Computed properties of MoWAl4 (Cmmm)

MoWAl4 was built from WGe2 (I4/mmm) by replacing 50% of the W by Mo in an ordered pattern, then replacing Ge by Al.

How was it computed?
Structure relaxed by r2SCAN in a DFT program. Relaxed separately: the hybrid HSE06 and the machine-learned potential PET-MAD-S 1.6.

Computing times, on virtual CPUs of a shared AMD EPYC server
Method | k-points | One run
r2SCAN | 9×9×8 | 51 s on 1 CPU
r2SCAN+SOC | 9×9×8 | 86 s on 1 CPU
HSE06 | 7×7×7 | 84 s on 2 CPUs
PET-MAD-S 1.6 | n/a | under 1 s on 1 CPU
PBEsol+DMFT (w2dynamics) | 10×8×10 | not given
One run is the wall time to compute the 6-atom cell from scratch, at fixed geometry with those k-points, plus any analysis of its bands, orbitals and charges, which differs between methods. DMFT's k-points and times are for primitive cells, which can have fewer atoms, and one run covers its bands and all the iterations of its loop.

A machine-learned potential finds that this structure, once disturbed, distorts and gains at least 80 meV per atom. HSE06 tends to make a metal's bands too wide and its moments too large, so a GGA is often nearer to measurement. The density of states is a broadened average over interpolated bands, and can be 20% or more from the value at the Fermi level itself.

Where are the atoms?
data_MoWAl4
_symmetry_space_group_name_H-M 'Cmmm'
_symmetry_Int_Tables_number 65
_cell_length_a 4.555
_cell_length_b 8.774
_cell_length_c 4.558
_cell_angle_alpha 90
_cell_angle_beta 90
_cell_angle_gamma 90
loop_
_atom_site_label
_atom_site_fract_x
_atom_site_fract_y
_atom_site_fract_z
Al1 0 0.1596 0.5
Al2 0 0.3388 0
W1 0 0 0
Mo1 0 0.5 0.5

What does the calculation predict?
Property | r2SCAN | HSE06 | PET-MAD-S 1.6
Formation energy (eV/atom) | −0.033 | −0.004 | −0.083
Volume per atom (Å³) | 15.18 | 15.19 | 15.03
Density of states at E_F (states/eV per atom) | 0.80 | 0.65 | n/a
Highest phonon at Γ (cm⁻¹) | 341 | n/a | 358

It has no band gap in r2SCAN, and the states at the Fermi level are mainly Al p, Mo d and W d. It has none in HSE06 either. Dynamical mean-field theory (PBEsol+DMFT in w2dynamics; U = 3.2 eV and J = 0.53 eV on Mo d) describes the paramagnet at 600 K. Such results depend on U and J. The paramagnet is a Fermi liquid. It has a mass enhancement of 1.1 and no large unscreened d moment.

What is known of its stability?
At 0 K, r2SCAN finds it unstable, with imaginary vibration at the zone centre (down to 156i cm⁻¹).